Relaxed structures: MgCdTe2

Superlattices of MgCdTe2 and MgCdSe2 were built with (001) interfaces. Each has n planes of Te and then n of Se, and n was varied. Each stands free: its atoms and lattice relaxed, so the two kinds of layer share one in-plane lattice. The two pure crystals are given unstrained, in the same structure.

MgCdTeSe (P4/mmm), 1 + 1 superlattice, unstable to distortion according to a learned potential, relaxed in r2SCAN (VASP):
{"group": "P4/mmm", "cell": {"a": 4.127, "c": 5.797}, "sites": [["Cd", "1c", 0.5, 0.5, 0], ["Mg", "1b", 0, 0, 0.5], ["Se", "1a", 0, 0, 0], ["Te", "1d", 0.5, 0.5, 0.5]]}

MgCdTeSe (P4/mmm), 1 + 1 superlattice, unstable to distortion according to a learned potential, relaxed in PBEsol (VASP):
{"group": "P4/mmm", "cell": {"a": 4.097, "c": 5.738}, "sites": [["Cd", "1c", 0.5, 0.5, 0], ["Mg", "1b", 0, 0, 0.5], ["Se", "1a", 0, 0, 0], ["Te", "1d", 0.5, 0.5, 0.5]]}

MgCdTeSe (P4/mmm), 1 + 1 superlattice, unstable to distortion according to a learned potential, relaxed in SCAN (VASP):
{"group": "P4/mmm", "cell": {"a": 4.126, "c": 5.755}, "sites": [["Cd", "1c", 0.5, 0.5, 0], ["Mg", "1b", 0, 0, 0.5], ["Se", "1a", 0, 0, 0], ["Te", "1d", 0.5, 0.5, 0.5]]}

MgCdTeSe (P4mm), 2 + 2 superlattice, unstable to distortion according to a learned potential, relaxed in PBEsol (VASP):
{"group": "P4mm", "cell": {"a": 4.079, "c": 11.606}, "sites": [["Cd", "1b", 0.5, 0.5, 0.0054], ["Cd", "1b", 0.5, 0.5, 0.4834], ["Mg", "1a", 0, 0, 0.2379], ["Mg", "1a", 0, 0, 0.7749], ["Se", "1a", 0, 0, 0.007], ["Se", "1b", 0.5, 0.5, 0.2419], ["Te", "1a", 0, 0, 0.4967], ["Te", "1b", 0.5, 0.5, 0.7529]]}

MgCdTeSe (P4/mmm), 3 + 3 superlattice, relaxed in r2SCAN (VASP):
{"group": "P4/mmm", "cell": {"a": 4.118, "c": 17.542}, "sites": [["Cd", "1d", 0.5, 0.5, 0.5], ["Cd", "2h", 0.5, 0.5, 0.156], ["Mg", "1a", 0, 0, 0], ["Mg", "2g", 0, 0, 0.3104], ["Se", "1c", 0.5, 0.5, 0], ["Se", "2g", 0, 0, 0.1554], ["Te", "1b", 0, 0, 0.5], ["Te", "2h", 0.5, 0.5, 0.3236]]}

MgCdTeSe (P4/mmm), 3 + 3 superlattice, relaxed in PBEsol (VASP):
{"group": "P4/mmm", "cell": {"a": 4.083, "c": 17.366}, "sites": [["Cd", "1d", 0.5, 0.5, 0.5], ["Cd", "2h", 0.5, 0.5, 0.1569], ["Mg", "1a", 0, 0, 0], ["Mg", "2g", 0, 0, 0.3128], ["Se", "1c", 0.5, 0.5, 0], ["Se", "2g", 0, 0, 0.1566], ["Te", "1b", 0, 0, 0.5], ["Te", "2h", 0.5, 0.5, 0.325]]}

MgCdTeSe (P4mm), 4 + 4 superlattice, unstable to distortion according to a learned potential, relaxed in r2SCAN (VASP):
{"group": "P4mm", "cell": {"a": 4.118, "c": 23.403}, "sites": [["Cd", "1b", 0.5, 0.5, 0.0115], ["Cd", "1b", 0.5, 0.5, 0.2462], ["Cd", "1b", 0.5, 0.5, 0.4853], ["Cd", "1b", 0.5, 0.5, 0.7497], ["Mg", "1a", 0, 0, 0.1293], ["Mg", "1a", 0, 0, 0.3592], ["Mg", "1a", 0, 0, 0.6243], ["Mg", "1a", 0, 0, 0.8985], ["Se", "1a", 0, 0, 0.0128], ["Se", "1a", 0, 0, 0.2449], ["Se", "1b", 0.5, 0.5, 0.1287], ["Se", "1b", 0.5, 0.5, 0.363], ["Te", "1a", 0, 0, 0.4882], ["Te", "1a", 0, 0, 0.7538], ["Te", "1b", 0.5, 0.5, 0.6191], ["Te", "1b", 0.5, 0.5, 0.8854]]}

MgCdTeSe (P4mm), 4 + 4 superlattice, unstable to distortion according to a learned potential, relaxed in PBEsol (VASP):
{"group": "P4mm", "cell": {"a": 4.084, "c": 23.145}, "sites": [["Cd", "1b", 0.5, 0.5, 0.01], ["Cd", "1b", 0.5, 0.5, 0.2462], ["Cd", "1b", 0.5, 0.5, 0.4856], ["Cd", "1b", 0.5, 0.5, 0.7491], ["Mg", "1a", 0, 0, 0.1284], ["Mg", "1a", 0, 0, 0.3607], ["Mg", "1a", 0, 0, 0.6252], ["Mg", "1a", 0, 0, 0.8955], ["Se", "1a", 0, 0, 0.0114], ["Se", "1a", 0, 0, 0.2455], ["Se", "1b", 0.5, 0.5, 0.1282], ["Se", "1b", 0.5, 0.5, 0.3643], ["Te", "1a", 0, 0, 0.491], ["Te", "1a", 0, 0, 0.7556], ["Te", "1b", 0.5, 0.5, 0.6197], ["Te", "1b", 0.5, 0.5, 0.8835]]}
